Relaxed structures: Ac2O3

In Ac2O3, one O atom in 27 (6-fold site) was replaced by N or S. All runs used one cell of 45 atoms, in which the atoms and the lattice relaxed.

Ac2O3 (P-3m1), relaxed in r2SCAN+D3(BJ)-ATM:
{"group": "P-3m1", "cell": {"a": 4.089, "c": 6.285}, "sites": [["Ac", "2d", "1/3", "2/3", 0.7553], ["O", "1a", 0, 0, 0], ["O", "2d", "1/3", "2/3", 0.3551]]}

N substituting for O (6-fold site) in Ac2O3 (P-3m1), 1 in 27, spin-polarized, relaxed in HSE06:
{"group": "R-3m", "cell": {"a": 12.246, "c": 19.004}, "sites": [["Ac", "18h", 0.109, 0.5545, 0.5843], ["Ac", "18h", 0.111, 0.5555, 0.251], ["Ac", "18h", 0.111, 0.5555, 0.918], ["N", "3a", 0, 0, 0], ["O", "6c", 0, 0, 0.3337], ["O", "18f", 0, 0.3341, 0], ["O", "18h", 0.1109, 0.2218, 0.119], ["O", "18h", 0.1109, 0.2219, 0.785], ["O", "18h", 0.1111, 0.2222, 0.4521]]}

N substituting for O (6-fold site) in Ac2O3 (P-3m1), 1 in 27, spin-polarized, relaxed in PBEsol:
{"group": "R-3m", "cell": {"a": 12.203, "c": 18.723}, "sites": [["Ac", "18h", 0.1094, 0.5547, 0.585], ["Ac", "18h", 0.1109, 0.5555, 0.2516], ["Ac", "18h", 0.111, 0.5555, 0.9187], ["N", "3a", 0, 0, 0], ["O", "6c", 0, 0, 0.3336], ["O", "18f", 0, 0.3337, 0], ["O", "18h", 0.1109, 0.2219, 0.119], ["O", "18h", 0.111, 0.222, 0.7846], ["O", "18h", 0.1111, 0.2222, 0.4518]]}

N substituting for O (6-fold site) in Ac2O3 (P-3m1), 1 in 27, spin-polarized, relaxed in r2SCAN:
{"group": "R-3m", "cell": {"a": 12.298, "c": 18.996}, "sites": [["Ac", "18h", 0.109, 0.5545, 0.5846], ["Ac", "18h", 0.1109, 0.5555, 0.2513], ["Ac", "18h", 0.111, 0.5555, 0.9183], ["N", "3a", 0, 0, 0], ["O", "6c", 0, 0, 0.3336], ["O", "18f", 0, 0.3339, 0], ["O", "18h", 0.1109, 0.2218, 0.119], ["O", "18h", 0.1109, 0.2219, 0.7848], ["O", "18h", 0.1111, 0.2222, 0.4519]]}

N substituting for O (6-fold site) in Ac2O3 (P-3m1), 1 in 27, spin-polarized, relaxed in r2SCAN+D3(BJ)-ATM:
{"group": "R-3m", "cell": {"a": 12.281, "c": 18.905}, "sites": [["Ac", "18h", 0.109, 0.5545, 0.5848], ["Ac", "18h", 0.1109, 0.5555, 0.2515], ["Ac", "18h", 0.111, 0.5555, 0.9185], ["N", "3a", 0, 0, 0], ["O", "6c", 0, 0, 0.3336], ["O", "18f", 0, 0.3338, 0], ["O", "18h", 0.1109, 0.2218, 0.1189], ["O", "18h", 0.1109, 0.2219, 0.7846], ["O", "18h", 0.1111, 0.2222, 0.4518]]}

S substituting for O (6-fold site) in Ac2O3 (P-3m1), 1 in 27, relaxed in HSE06:
{"group": "R-3m", "cell": {"a": 12.278, "c": 19.332}, "sites": [["Ac", "18h", 0.1053, 0.5526, 0.5801], ["Ac", "18h", 0.1099, 0.5549, 0.9185], ["Ac", "18h", 0.111, 0.5555, 0.2502], ["O", "6c", 0, 0, 0.3337], ["O", "18f", 0, 0.3364, 0], ["O", "18h", 0.1099, 0.2198, 0.7853], ["O", "18h", 0.1101, 0.5551, 0.7875], ["O", "18h", 0.1108, 0.2217, 0.4524], ["S", "3a", 0, 0, 0]]}

S substituting for O (6-fold site) in Ac2O3 (P-3m1), 1 in 27, relaxed in PBEsol:
{"group": "R-3m", "cell": {"a": 12.236, "c": 19.046}, "sites": [["Ac", "18h", 0.1049, 0.5525, 0.581], ["Ac", "18h", 0.1103, 0.5551, 0.919], ["Ac", "18h", 0.1107, 0.5554, 0.2508], ["O", "6c", 0, 0, 0.3337], ["O", "18f", 0, 0.3351, 0], ["O", "18h", 0.1096, 0.2193, 0.785], ["O", "18h", 0.1104, 0.5552, 0.7874], ["O", "18h", 0.1109, 0.2218, 0.4522], ["S", "3a", 0, 0, 0]]}

S substituting for O (6-fold site) in Ac2O3 (P-3m1), 1 in 27, relaxed in r2SCAN:
{"group": "R-3m", "cell": {"a": 12.331, "c": 19.324}, "sites": [["Ac", "18h", 0.105, 0.5525, 0.5805], ["Ac", "18h", 0.1102, 0.5551, 0.9188], ["Ac", "18h", 0.1107, 0.5554, 0.2504], ["O", "6c", 0, 0, 0.3334], ["O", "18f", 0, 0.3353, 0], ["O", "18h", 0.1098, 0.2196, 0.7851], ["O", "18h", 0.1101, 0.555, 0.7876], ["O", "18h", 0.1109, 0.2217, 0.4521], ["S", "3a", 0, 0, 0]]}

S substituting for O (6-fold site) in Ac2O3 (P-3m1), 1 in 27, relaxed in r2SCAN+D3(BJ)-ATM:
{"group": "R-3m", "cell": {"a": 12.313, "c": 19.232}, "sites": [["Ac", "18h", 0.1049, 0.5524, 0.5807], ["Ac", "18h", 0.1102, 0.5551, 0.919], ["Ac", "18h", 0.1107, 0.5553, 0.2506], ["O", "6c", 0, 0, 0.3336], ["O", "18f", 0, 0.3351, 0], ["O", "18h", 0.1097, 0.2195, 0.7849], ["O", "18h", 0.1102, 0.5551, 0.7875], ["O", "18h", 0.1109, 0.2217, 0.452], ["S", "3a", 0, 0, 0]]}
